Relaxed structures: InAlPAs

Films of InAlPAs with (11-20) faces were cut to different thicknesses. Each has the bulk's composition, and bare surfaces. The in-plane lattice was held at the bulk's, and all atoms relaxed.

InAlPAs (P3m1), relaxed in PBE (GPAW):
{"group": "P3m1", "cell": {"a": 4.115, "c": 13.565}, "sites": [["Al", "1a", 0, 0, 0.2503], ["Al", "1a", 0, 0, 0.7491], ["As", "1a", 0, 0, 0.9317], ["As", "1c", "2/3", "1/3", 0.6908], ["In", "1c", "2/3", "1/3", 0.0088], ["In", "1c", "2/3", "1/3", 0.494], ["P", "1a", 0, 0, 0.4263], ["P", "1c", "2/3", "1/3", 0.1989]]}

The (11-20) surface of InAlPAs (P3m1), 4.1 Å film, relaxed in PBE (GPAW):
16
Lattice="13.5645 0 0 0 7.1268 0 0 0 15.0573" pbc="T T F"
As 1.062 3.602 6.084
P 7.883 3.642 6.265
As 4.271 5.912 6.302
P 11.031 5.837 6.513
Al 3.24 3.874 7.166
Al 10.009 3.862 7.198
In 6.722 5.668 7.198
In 13.431 5.612 7.259
In 13.431 2.049 7.798
Al 3.24 0.311 7.891
Al 10.009 0.299 7.859
In 6.722 2.105 7.859
P 11.031 2.274 8.545
P 7.883 0.078 8.792
As 4.271 2.348 8.755
As 1.062 0.039 8.973

The (11-20) surface of InAlPAs (P3m1), 6.2 Å film, relaxed in PBE (GPAW):
24
Lattice="13.5645 0 0 0 7.1268 0 0 0 17.1147" pbc="T T F"
As 0.965 3.352 6.131
P 7.847 3.406 6.273
As 4.182 6.113 6.306
P 10.891 6.031 6.461
In 6.706 5.587 6.801
In 13.352 5.587 6.77
Al 3.202 3.959 6.922
Al 9.992 3.939 7.001
As 1.024 0.001 8.557
As 4.281 2.397 8.557
In 7.038 2.448 8.557
P 10.99 2.373 8.557
In 0.09 2.503 8.557
Al 3.557 7.053 8.557
P 7.848 7.115 8.557
Al 10.284 7.065 8.557
Al 9.992 3.939 10.113
Al 3.202 3.959 10.193
In 6.706 5.587 10.314
In 13.352 5.587 10.345
P 10.891 6.031 10.654
P 7.847 3.406 10.842
As 4.182 6.113 10.808
As 0.965 3.352 10.983

The (11-20) surface of InAlPAs (P3m1), 8.2 Å film, relaxed in PBE (GPAW):
32
Lattice="13.5645 0 0 0 7.1268 0 0 0 19.172" pbc="T T F"
As 0.965 3.405 6.035
P 7.836 3.458 6.246
As 4.178 6.069 6.327
P 10.885 5.989 6.541
In 6.679 5.58 6.939
In 13.336 5.554 6.89
Al 3.147 3.962 7.003
Al 9.932 3.94 7.13
In 0.012 2.438 8.342
In 6.953 2.405 8.409
Al 3.501 7.1 8.482
Al 10.26 7.108 8.543
As 0.994 0 8.591
P 7.842 0.003 8.597
As 4.249 2.389 8.567
P 10.966 2.366 8.589
Al 10.26 3.545 10.629
As 0.994 3.563 10.581
P 7.842 3.566 10.575
P 10.966 5.929 10.583
As 4.249 5.952 10.605
Al 3.501 3.537 10.69
In 0.012 6.002 10.83
In 6.953 5.969 10.763
Al 9.932 0.376 12.042
Al 3.147 0.398 12.169
In 6.679 2.017 12.233
In 13.336 1.99 12.282
P 10.885 2.426 12.631
As 4.178 2.506 12.845
P 7.836 7.022 12.926
As 0.965 6.968 13.137

The (11-20) surface of InAlPAs (P3m1), 10.3 Å film, relaxed in PBE (GPAW):
40
Lattice="13.5645 0 0 0 7.1268 0 0 0 21.2293" pbc="T T F"
As 0.945 3.368 6.047
P 7.826 3.426 6.273
As 4.16 6.071 6.335
P 10.855 5.99 6.572
In 13.31 5.537 6.812
In 6.663 5.56 6.893
Al 3.126 3.963 6.994
Al 9.909 3.94 7.161
In 13.56 2.449 8.385
As 0.992 0.015 8.457
P 7.832 0.015 8.52
In 6.941 2.416 8.464
Al 3.492 7.099 8.499
As 4.239 2.384 8.552
P 10.954 2.361 8.624
Al 10.242 7.107 8.588
As 0.961 3.545 10.615
Al 3.46 3.578 10.615
P 7.837 3.554 10.615
Al 10.25 3.578 10.615
As 4.24 5.971 10.615
In 6.929 5.963 10.615
P 10.939 5.956 10.615
In 13.539 5.994 10.615
P 10.954 2.361 12.605
Al 10.242 7.107 12.642
P 7.832 0.015 12.709
As 4.239 2.384 12.677
Al 3.492 7.099 12.73
As 0.992 0.015 12.772
In 6.941 2.416 12.765
In 13.56 2.449 12.844
Al 9.909 3.94 14.069
Al 3.126 3.963 14.235
In 6.663 5.56 14.337
In 13.31 5.537 14.417
P 10.855 5.99 14.657
As 4.16 6.071 14.895
P 7.826 3.426 14.956
As 0.945 3.368 15.182
